Relaxed structures: Mo2SeTe3

In Mo2SeTe3, one Te atom in 18 (site 6 of 6) was replaced by As, Sb or Bi. All runs used one cell of 36 atoms, in which the atoms and the lattice relaxed.

As substituting for Te (site 6 of 6) in Mo2SeTe3 (P3m1), 1 in 18, relaxed in rVV10:
{"group": "P31m", "cell": {"a": 6.125, "c": 27.517}, "sites": [["As", "1a", 0, 0, 0.9377], ["Mo", "1a", 0, 0, 0.128], ["Mo", "1a", 0, 0, 0.6172], ["Mo", "2b", "1/3", "2/3", 0.1275], ["Mo", "2b", "1/3", "2/3", 0.6171], ["Mo", "3c", 0, 0.3232, 0.8787], ["Mo", "3c", 0, 0.3333, 0.3717], ["Se", "1a", 0, 0, 0.3132], ["Se", "2b", "1/3", "2/3", 0.3133], ["Se", "3c", 0, 0.3332, 0.5586], ["Te", "1a", 0, 0, 0.4394], ["Te", "1a", 0, 0, 0.8094], ["Te", "2b", "1/3", "2/3", 0.4395], ["Te", "2b", "1/3", "2/3", 0.812], ["Te", "2b", "1/3", "2/3", 0.944], ["Te", "3c", 0, 0.3313, 0.0608], ["Te", "3c", 0, 0.3336, 0.6849], ["Te", "3c", 0, 0.334, 0.1949]]}

Sb substituting for Te (site 6 of 6) in Mo2SeTe3 (P3m1), 1 in 18, spin-polarized, relaxed in rVV10:
{"group": "P31m", "cell": {"a": 6.12, "c": 27.78}, "sites": [["Mo", "1a", 0, 0, 0.1307], ["Mo", "1a", 0, 0, 0.6157], ["Mo", "2b", "1/3", "2/3", 0.1307], ["Mo", "2b", "1/3", "2/3", 0.6157], ["Mo", "3c", 0, 0.3311, 0.8747], ["Mo", "3c", 0, 0.3333, 0.3725], ["Sb", "1a", 0, 0, 0.9443], ["Se", "1a", 0, 0, 0.3146], ["Se", "2b", "1/3", "2/3", 0.3146], ["Se", "3c", 0, 0.3333, 0.5577], ["Te", "1a", 0, 0, 0.4396], ["Te", "1a", 0, 0, 0.8083], ["Te", "2b", "1/3", "2/3", 0.4396], ["Te", "2b", "1/3", "2/3", 0.8081], ["Te", "2b", "1/3", "2/3", 0.9412], ["Te", "3c", 0, 0.333, 0.0642], ["Te", "3c", 0, 0.3333, 0.1972], ["Te", "3c", 0, 0.3333, 0.6829]]}

Bi substituting for Te (site 6 of 6) in Mo2SeTe3 (P3m1), 1 in 18, spin-polarized, relaxed in rVV10:
{"group": "P31m", "cell": {"a": 6.12, "c": 27.925}, "sites": [["Bi", "1a", 0, 0, 0.947], ["Mo", "1a", 0, 0, 0.1324], ["Mo", "1a", 0, 0, 0.6149], ["Mo", "2b", "1/3", "2/3", 0.1326], ["Mo", "2b", "1/3", "2/3", 0.615], ["Mo", "3c", 0, 0.3331, 0.8725], ["Mo", "3c", 0, 0.3333, 0.3728], ["Se", "1a", 0, 0, 0.3153], ["Se", "2b", "1/3", "2/3", 0.3152], ["Se", "3c", 0, 0.3334, 0.5573], ["Te", "1a", 0, 0, 0.4396], ["Te", "1a", 0, 0, 0.8072], ["Te", "2b", "1/3", "2/3", 0.4396], ["Te", "2b", "1/3", "2/3", 0.8063], ["Te", "2b", "1/3", "2/3", 0.9391], ["Te", "3c", 0, 0.333, 0.1987], ["Te", "3c", 0, 0.3332, 0.6818], ["Te", "3c", 0, 0.3338, 0.0663]]}
